Relaxed structures: SnSi5

In SnSi5, one Si atom in 30 (site 1 of 10) was replaced by B or Al. All runs used one cell of 36 atoms, in which the atoms and the lattice relaxed.

B substituting for Si (site 1 of 10) in SnSi5 (P3m1), 1 in 30, relaxed in r2SCAN (VASP):
{"group": "P31m", "cell": {"a": 6.784, "c": 19.629}, "sites": [["B", "1a", 0, 0, 0.1461], ["Si", "1a", 0, 0, 0.3658], ["Si", "1a", 0, 0, 0.4862], ["Si", "1a", 0, 0, 0.6833], ["Si", "1a", 0, 0, 0.8038], ["Si", "2b", "1/3", "2/3", 0.1463], ["Si", "2b", "1/3", "2/3", 0.3623], ["Si", "2b", "1/3", "2/3", 0.4838], ["Si", "2b", "1/3", "2/3", 0.685], ["Si", "2b", "1/3", "2/3", 0.8062], ["Si", "3c", 0, 0.3219, 0.9643], ["Si", "3c", 0, 0.3301, 0.3246], ["Si", "3c", 0, 0.3304, 0.8448], ["Si", "3c", 0, 0.3345, 0.645], ["Si", "3c", 0, 0.3346, 0.524], ["Sn", "1a", 0, 0, 0.0309], ["Sn", "2b", "1/3", "2/3", 0.0164], ["Sn", "3c", 0, 0.3025, 0.1918]]}

B substituting for Si (site 1 of 10) in SnSi5 (P3m1), 1 in 30, relaxed in PBEsol (GPAW):
{"group": "P31m", "cell": {"a": 6.773, "c": 19.587}, "sites": [["B", "1a", 0, 0, 0.1465], ["Si", "1a", 0, 0, 0.3658], ["Si", "1a", 0, 0, 0.4864], ["Si", "1a", 0, 0, 0.6828], ["Si", "1a", 0, 0, 0.8034], ["Si", "2b", "1/3", "2/3", 0.1467], ["Si", "2b", "1/3", "2/3", 0.3619], ["Si", "2b", "1/3", "2/3", 0.4835], ["Si", "2b", "1/3", "2/3", 0.6851], ["Si", "2b", "1/3", "2/3", 0.8065], ["Si", "3c", 0, 0.3204, 0.9646], ["Si", "3c", 0, 0.3299, 0.3243], ["Si", "3c", 0, 0.33, 0.8448], ["Si", "3c", 0, 0.3348, 0.645], ["Si", "3c", 0, 0.3349, 0.5238], ["Sn", "1a", 0, 0, 0.0321], ["Sn", "2b", "1/3", "2/3", 0.0167], ["Sn", "3c", 0, 0.3015, 0.1917]]}

Al substituting for Si (site 1 of 10) in SnSi5 (P3m1), 1 in 30, relaxed in r2SCAN (VASP):
{"group": "P31m", "cell": {"a": 6.833, "c": 19.9}, "sites": [["Al", "1a", 0, 0, 0.1402], ["Si", "1a", 0, 0, 0.3667], ["Si", "1a", 0, 0, 0.4866], ["Si", "1a", 0, 0, 0.6843], ["Si", "1a", 0, 0, 0.8041], ["Si", "2b", "1/3", "2/3", 0.1452], ["Si", "2b", "1/3", "2/3", 0.3682], ["Si", "2b", "1/3", "2/3", 0.4876], ["Si", "2b", "1/3", "2/3", 0.6833], ["Si", "2b", "1/3", "2/3", 0.8026], ["Si", "3c", 0, 0.3327, 0.5257], ["Si", "3c", 0, 0.3328, 0.6452], ["Si", "3c", 0, 0.3354, 0.8414], ["Si", "3c", 0, 0.3355, 0.3299], ["Si", "3c", 0, 0.3356, 0.9596], ["Sn", "1a", 0, 0, 0.0101], ["Sn", "2b", "1/3", "2/3", 0.0149], ["Sn", "3c", 0, 0.3329, 0.1996]]}

Al substituting for Si (site 1 of 10) in SnSi5 (P3m1), 1 in 30, relaxed in PBEsol (GPAW):
{"group": "P31m", "cell": {"a": 6.82, "c": 19.866}, "sites": [["Al", "1a", 0, 0, 0.1392], ["Si", "1a", 0, 0, 0.3669], ["Si", "1a", 0, 0, 0.4868], ["Si", "1a", 0, 0, 0.6842], ["Si", "1a", 0, 0, 0.8042], ["Si", "2b", "1/3", "2/3", 0.1455], ["Si", "2b", "1/3", "2/3", 0.3684], ["Si", "2b", "1/3", "2/3", 0.4879], ["Si", "2b", "1/3", "2/3", 0.6829], ["Si", "2b", "1/3", "2/3", 0.8022], ["Si", "3c", 0, 0.3325, 0.5256], ["Si", "3c", 0, 0.3326, 0.6452], ["Si", "3c", 0, 0.3353, 0.3303], ["Si", "3c", 0, 0.3358, 0.8409], ["Si", "3c", 0, 0.3368, 0.9593], ["Sn", "1a", 0, 0, 0.0092], ["Sn", "2b", "1/3", "2/3", 0.0155], ["Sn", "3c", 0, 0.3317, 0.2002]]}
